Crystal record: PuCo3C (Pm-3m)

This crystal was derived from PuRh3C (P4/mmm) by replacing Rh by Ru, then replacing Ru by Co.

Method
The DFT code relaxed the cell in PBEsol, with the DFT code's soft PAW datasets, plane waves to 420 eV, Gaussian smearing of 0.1 eV. A copy was also relaxed with the machine-learned potential PET-OMat-S.

Computing times, on virtual CPUs of a shared Intel Xeon server
Method | k-points | One run
PBEsol | 9×9×9 | 43 s on 1 CPU
PET-OMat-S | n/a | under 1 s on 1 CPU
One run is the wall time to compute the 5-atom cell from scratch, at fixed geometry with those k-points, plus any analysis of its bands, orbitals and charges, which differs between methods.

A machine-learned potential finds that this structure, once disturbed, distorts and gains at least 66 meV per atom. The formation energy's elemental references include diamond-cubic C. In compounds of U, Np and Pu the orbital moment opposes the spin and is usually the larger, so a spin moment doesn't compare with a measured moment. Several 5f metals to which DFT gives moments, such as δ-Pu and UAl2, really have no magnetic order. Spin-orbit coupling is strong in a 5f shell, and a method leaves it out unless its name or settings say otherwise. Energies that count from Pu use its fcc form with parallel spins, and not the stable α phase. PBEsol: Without a Hubbard U, the 5f levels lie too near the Fermi level, and PBEsol's volumes for magnetic 5f compounds are typically 4 to 5% below the measured ones. Bulk PuCo3C was computed with parallel spins. At its relaxed geometry under PBEsol, the lower of two antiparallel starts ends about 60 meV per magnetic atom higher, and no other order was tried.

Structure
data_PuCo3C
_symmetry_space_group_name_H-M 'Pm-3m'
_symmetry_Int_Tables_number 221
_cell_length_a 3.869
_cell_length_b 3.869
_cell_length_c 3.869
_cell_angle_alpha 90
_cell_angle_beta 90
_cell_angle_gamma 90
loop_
_atom_site_label
_atom_site_fract_x
_atom_site_fract_y
_atom_site_fract_z
C1 0.5 0.5 0.5
Co1 0 0.5 0.5
Pu1 0 0 0

Stability
At 0 K, PBEsol finds it unstable, with imaginary vibration at the zone centre (down to 39i cm⁻¹).

Properties
Property | PBEsol | PET-OMat-S
Formation energy (eV/atom) | −0.034 | 0.142
Spin moment per atom (μB) | 0.97 | n/a
Volume per atom (Å³) | 11.58 | 12.20
Bulk modulus (GPa) | 220 | 195

It has no band gap in PBEsol, and the states at the Fermi level are mainly Pu f and Co d.